Relaxed structures: AgGaSe2

In AgGaSe2, every Ga atom was replaced by Al or In. Each began in the structure of AgGaSe2, and the atoms and the lattice relaxed within its symmetry.

AgGaSe2 (P-4m2), relaxed in r2SCAN+D3(BJ)-ATM:
{"group": "P-4m2", "cell": {"a": 3.935, "c": 6.333}, "sites": [["Ag", "1a", 0, 0, 0], ["Ga", "1c", 0.5, 0.5, 0.5], ["Se", "2g", 0, 0.5, 0.2751]]}

AgGaSe2 (P-4m2), relaxed in HISS:
{"group": "P-4m2", "cell": {"a": 3.936, "c": 6.369}, "sites": [["Ag", "1a", 0, 0, 0], ["Ga", "1c", 0.5, 0.5, 0.5], ["Se", "2g", 0, 0.5, 0.2789]]}

AgAlSe2 (P-4m2), relaxed in r2SCAN+D3(BJ)-ATM:
{"group": "P-4m2", "cell": {"a": 3.922, "c": 6.313}, "sites": [["Ag", "1a", 0, 0, 0], ["Al", "1c", 0.5, 0.5, 0.5], ["Se", "2g", 0, 0.5, 0.2793]]}

AgAlSe2 (P-4m2), relaxed in HISS:
{"group": "P-4m2", "cell": {"a": 3.932, "c": 6.341}, "sites": [["Ag", "1a", 0, 0, 0], ["Al", "1c", 0.5, 0.5, 0.5], ["Se", "2g", 0, 0.5, 0.2821]]}

AgInSe2 (P-4m2), relaxed in r2SCAN+D3(BJ)-ATM:
{"group": "P-4m2", "cell": {"a": 4.196, "c": 6.283}, "sites": [["Ag", "1a", 0, 0, 0], ["In", "1c", 0.5, 0.5, 0.5], ["Se", "2g", 0, 0.5, 0.2532]]}

AgInSe2 (P-4m2), relaxed in HISS:
{"group": "P-4m2", "cell": {"a": 4.187, "c": 6.336}, "sites": [["Ag", "1a", 0, 0, 0], ["In", "1c", 0.5, 0.5, 0.5], ["Se", "2g", 0, 0.5, 0.2589]]}

AgInSe2 (P-4m2), held on the lattice of AgGaSe2, relaxed in r2SCAN:
{"group": "P-4m2", "cell": {"a": 3.954, "c": 6.354}, "sites": [["Ag", "1a", 0, 0, 0], ["In", "1c", 0.5, 0.5, 0.5], ["Se", "2g", 0, 0.5, 0.2514]]}

AgInSe2 (P-4m2), held on the lattice of AgGaSe2, relaxed in PBEsol:
{"group": "P-4m2", "cell": {"a": 3.964, "c": 6.186}, "sites": [["Ag", "1a", 0, 0, 0], ["In", "1c", 0.5, 0.5, 0.5], ["Se", "2g", 0, 0.5, 0.2464]]}

AgInSe2 (P-4m2), held on the lattice of AgGaSe2, relaxed in r2SCAN+D3(BJ)-ATM:
{"group": "P-4m2", "cell": {"a": 3.935, "c": 6.333}, "sites": [["Ag", "1a", 0, 0, 0], ["In", "1c", 0.5, 0.5, 0.5], ["Se", "2g", 0, 0.5, 0.251]]}

AgInSe2 (P-4m2), held on the lattice of AgGaSe2, relaxed in HISS:
{"group": "P-4m2", "cell": {"a": 3.936, "c": 6.369}, "sites": [["Ag", "1a", 0, 0, 0], ["In", "1c", 0.5, 0.5, 0.5], ["Se", "2g", 0, 0.5, 0.2551]]}

AgInSe2 (P-4m2), held on the lattice of AgGaSe2, relaxed in HSE06:
{"group": "P-4m2", "cell": {"a": 3.969, "c": 6.369}, "sites": [["Ag", "1a", 0, 0, 0], ["In", "1c", 0.5, 0.5, 0.5], ["Se", "2g", 0, 0.5, 0.2532]]}
